Relaxed structures: CaAs2

The crystal structure of CaAs2 was changed from P21/m to Cmcm or C2/m. The composition was held, and the atoms and the lattice relaxed within each structure's symmetry.

CaAs2 (P21/m), relaxed in PBEsol (Quantum ESPRESSO):
{"group": "P2_1/m", "cell": {"a": 4.302, "b": 3.833, "c": 8.169, "beta": 101.67}, "sites": [["As", "2e", 0.3202, 0.25, 0.5202], ["As", "2e", 0.4549, 0.75, 0.8946], ["Ca", "2e", 0.0864, 0.75, 0.2127]]}

CaAs2 (Cmcm), unstable to distortion according to a learned potential, relaxed in PBEsol (Quantum ESPRESSO):
{"group": "Cmcm", "cell": {"a": 4.197, "b": 16.12, "c": 3.801}, "sites": [["As", "4c", 0, 0.2553, 0.75], ["As", "4c", 0, 0.4472, 0.25], ["Ca", "4c", 0, 0.1086, 0.25]]}

CaAs2 (C2/m), relaxed in PBEsol (Quantum ESPRESSO):
{"group": "C2/m", "cell": {"a": 10.581, "b": 3.732, "c": 7.114, "beta": 93.55}, "sites": [["As", "4i", 0.1023, 0.5, 0.6473], ["As", "4i", 0.1815, 0, 0.8742], ["Ca", "4i", 0.1154, 0, 0.2829]]}
